Magnetic moments of Tb4CoCd (F-43m)

The starting structure is Materials Project mp-570592.

VASP relaxed the atoms and the lattice in PBE, with PBE PAW potentials (Co, Cd, Tb_3), a 520 eV cutoff, Gaussian smearing of 0.1 eV and 4×4×4 k-points along the computed cell's own vectors. The spins are collinear and spin–orbit coupling is left out, so no moment has an orbital part. An atom's moment is the part within a sphere round it, so the atoms' moments needn't add up to the cell's.

Computing times, on virtual CPUs of a shared server
Method | k-points | Work | Runs | Total CPU time
PBE (VASP) | 4×4×4 | 1 cell of 24 atoms, relaxed | 4 | 6.8 h
A total includes any relaxation, mostly from another method's geometry, and further runs for band edges, spin states, other properties or references, whose cells and meshes can differ.

The 4f electrons of Tb are frozen in the core, as in Tb³⁺, so no computed moment includes theirs. By Hund's rules the free ion has 9 μB, from spin and orbit together, and a crystal's field can lower that. The PBE formation energy is against the pure elements, each relaxed by the same method, and has no fitted corrections. In a test on known compounds, such values lay typically 0.05 eV per atom from measured enthalpies, and over 0.18 in one case of ten. It doesn't show whether the crystal is stable against other compounds.

The crystal is cubic (F-43m). Its 24-atom cell in extended XYZ format, in Å:
24
Lattice="0 6.7397 6.7397 6.7397 0 6.7397 6.7397 6.7397 0" pbc="T T T"
Co 12.009 8.21 8.21
Co 8.21 12.009 8.21
Co 12.009 12.009 12.009
Co 8.21 8.21 12.009
Cd 2.285 2.285 4.454
Cd 4.454 2.285 2.285
Cd 2.285 4.454 2.285
Cd 4.454 4.454 4.454
Tb 10.11 7.568 10.11
Tb 1.298 5.441 5.441
Tb 6.74 6.74 9.278
Tb 10.11 12.651 10.11
Tb 10.11 10.11 12.651
Tb 4.201 6.74 6.74
Tb 12.651 10.11 10.11
Tb 1.298 1.298 1.298
Tb 6.74 9.278 6.74
Tb 5.441 1.298 5.441
Tb 6.74 6.74 4.201
Tb 10.11 10.11 7.568
Tb 9.278 6.74 6.74
Tb 5.441 5.441 1.298
Tb 6.74 4.201 6.74
Tb 7.568 10.11 10.11

Spin moments in μB, without the 4f electrons of Tb, in the same order of atoms:
PBE: 0.00 0.00 0.00 0.00 0.00 0.00 0.00 0.00 0.00 0.00 0.00 0.00 0.00 0.00 0.00 0.00 0.00 0.00 0.00 0.00 0.00 0.00 0.00 0.00

Net spin moment of the 24-atom cell, without the 4f electrons of Tb: PBE gives 0.00 μB
Formation energy: PBE gives −0.244 eV/atom
Volume: PBE gives 25.51 Å³ per atom

In PBE the state given has no atom with a moment of 0.1 μB or more, and no gap or one of under 0.1 eV. Its spins started with sizes of 2.5 μB on Co. The crystal was first relaxed from a start with parallel spins, and two other patterns of signs were then tried at that geometry. Both ended with much the same moments as the first. An order that wasn't tried may lie lower. The relaxation kept the symmetry of the atoms and their starting spins. Any distortions of under 0.02 Å were then averaged out.